Relaxed structures: TaMoN2I2

In TaMoN2I2, every I atom was replaced by Cl or Br. Each began in the structure of TaMoN2I2, and the atoms and the lattice relaxed within its symmetry.

TaMoN2Cl2 (P-6m2), unstable to distortion according to a learned potential, relaxed in PBE+D3(BJ) (GPAW):
{"group": "P-6m2", "cell": {"a": 3.078, "c": 10.632}, "sites": [["Cl", "2h", "1/3", "2/3", 0.1647], ["Mo", "1e", "2/3", "1/3", 0], ["N", "2i", "2/3", "1/3", 0.3937], ["Ta", "1d", "1/3", "2/3", 0.5]]}

TaMoN2Br2 (P-6m2), held on the lattice of TaMoN2I2, spin-polarized, relaxed in PBE+D3(BJ) (GPAW):
{"group": "P-6m2", "cell": {"a": 3.216, "c": 11.363}, "sites": [["Br", "2h", "1/3", "2/3", 0.1657], ["Mo", "1e", "2/3", "1/3", 0], ["N", "2i", "2/3", "1/3", 0.4071], ["Ta", "1d", "1/3", "2/3", 0.5]]}
